Crystal record: CI3F3Ge (C2/m)

This crystal was derived from CCl3F3Si (C2/m) by replacing Cl by I, then replacing Si by Ge.

How was it computed?
We optimised the atoms and lattice with plane-wave rVV10 in our DFT code, keeping the symmetry. We then ran the hybrid HSE06+D3(BJ) (our DFT code) on the result. For comparison we relaxed it with the machine-learned potential SevenNet-l3i5+D3(BJ).

Computing times, on virtual CPUs of a shared AMD EPYC server
Method | k-points | One run
rVV10 (our DFT code) | 3×3×4 | 81 s on 1 CPU
r2SCAN+D3(BJ) (VASP) | 3×3×4 | not given
HSE06+D3(BJ) (our DFT code) | 2×2×2 | 56 s on 2 CPUs
HSEsol (our DFT code) | 2×2×2 | 53 s on 2 CPUs
HSE06+BSE (VASP) | 3×3×4 | not given
SevenNet-l3i5+D3(BJ) | n/a | under 1 s on 1 CPU
One run is the wall time to compute the 16-atom cell from scratch, at fixed geometry with those k-points, plus any analysis of its bands, orbitals and charges, which differs between methods. The time of a method with +BSE in its name includes its semilocal bands and screening, but not the run whose gap it borrows.

Spin-orbit coupling is left out of the properties listed below, though the crystal holds I. The formation energy's elemental references include diamond-cubic C and the I2 molecule.

Where are the atoms?
The crystal is monoclinic (C2/m). Its primitive cell in extended XYZ format, in Å:
16
Lattice="6.4944 -5.146 -0.5105 6.4944 5.146 -0.5105 -0.8558 0 6.9052" pbc="T T T"
C 8.244 0 0.906
C 3.889 0 4.978
F 4.553 1.101 4.526
F 4.553 -1.101 4.526
F 8.152 0 -0.463
F 7.58 1.101 1.358
F 3.981 0 6.347
F 7.58 -1.101 1.358
Ge 1.925 0 4.339
Ge 10.208 0 1.546
I 1.97 0 1.803
I 4.8 3.04 1.127
I 7.333 -3.04 4.757
I 7.333 3.04 4.757
I 10.163 0 4.081
I 4.8 -3.04 1.127

What is known of its stability?
At 0 K, rVV10 finds a vibration that is very soft or unstable.

What does the calculation predict?
Property | rVV10 | HSE06+D3(BJ) | SevenNet-l3i5+D3(BJ)
Band gap (eV) | 1.48 | 2.63 | n/a
Formation energy (eV/atom) | −1.082 | n/a | −1.074
Volume per atom (Å³) | 28.57 | n/a | 28.35
Harmonic-mean electron mass (m_e) | 1.030 | n/a | n/a

In rVV10 the gap is indirect; the valence edge is mainly I p; the conduction edge is mainly I p and Ge s. Local-orbital rev-vdW-DF2 in the program CP2K has no result, as its relaxation didn't settle in 14 steps. Excitons were added by the Bethe-Salpeter equation (HSE06+BSE, in VASP), on r2SCAN bands moved rigidly to the gap of HSE06+D3(BJ). In tests, such excitons' binding energies lay 10 to 90% above those of published calculations. The ions are held still. In a polar crystal their screening weakens the real binding, at times severalfold if it is well under 1 eV. In HSE06+BSE, the lowest direct exciton's binding energy is 1.32 eV. The binding energy counts from the smallest direct gap, and that exciton is dark or weak.